Tetragonal SnCd3Te4 from first principles

This crystal was modelled from MgCd3Te4 (I-42m) by replacing Mg by Sn.

How was it computed?
Our DFT code relaxed the cell in r2SCAN, with our DFT code's soft PAW datasets, plane waves to 500 eV, Gaussian smearing of 0.02 eV. That geometry also served for the hybrid HSE06 (VASP) and the hybrid HISS+SOC (our DFT code). A copy was also relaxed with PBEsol (our DFT code).

Computing times, on virtual CPUs of a shared AMD EPYC server
Method | k-points | One run
r2SCAN (our DFT code) | 5×5×5 | 1.8 min on 1 CPU
PBEsol (our DFT code) | 5×5×5 | 41 s on 1 CPU
GLLB-SC (GPAW) | 5×5×5 | not given
HSE06 (VASP) | 3×3×3 | not given
HISS+SOC (our DFT code) | 3×3×3 | 3.5 min on 6 CPUs
One run is the wall time to compute the 8-atom cell from scratch, at fixed geometry with those k-points, plus any analysis of its bands, orbitals and charges, which differs between methods.

HISS is a doubly range-separated hybrid on PBE, with exact exchange only at middle range.

Where are the atoms?
The crystal is tetragonal (I-42m). Its primitive cell in extended XYZ format, in Å:
8
Lattice="-3.3643 3.3643 6.7008 3.3643 -3.3643 6.7008 3.3643 3.3643 -6.7008" pbc="T T T"
Sn 0 0 0
Cd 0 0 6.701
Cd 3.364 0 3.35
Cd 0 3.364 3.35
Te -1.574 1.574 8.472
Te 1.574 1.574 4.93
Te 1.574 -1.574 8.472
Te 1.791 1.791 -1.771

Cd has 4 Te at 2.84 to 2.86 Å; Sn has 4 Te at 3.09 Å.

What is known of its stability?
At 0 K, PBEsol finds it unstable against strain.

What does the calculation predict?
Band gap (eV): r2SCAN gives 0.94, HSE06 gives 1.25, PBEsol gives 0.60, HISS+SOC gives 1.36
Formation energy (eV/atom): r2SCAN gives −0.386, PBEsol gives −0.242
Volume per atom (Å³): r2SCAN gives 37.92, PBEsol gives 36.76
Harmonic-mean electron mass (m_e): PBEsol gives 0.242
Harmonic-mean hole mass (m_e): r2SCAN gives 0.63, PBEsol gives 0.59
Mean electronic permittivity: PBEsol gives 9.76
Highest TO phonon at Γ (cm⁻¹): PBEsol gives 145

In r2SCAN the gap is indirect; the valence edge is mainly Te p and Sn s; the conduction edge is mainly Cd s and Sn p.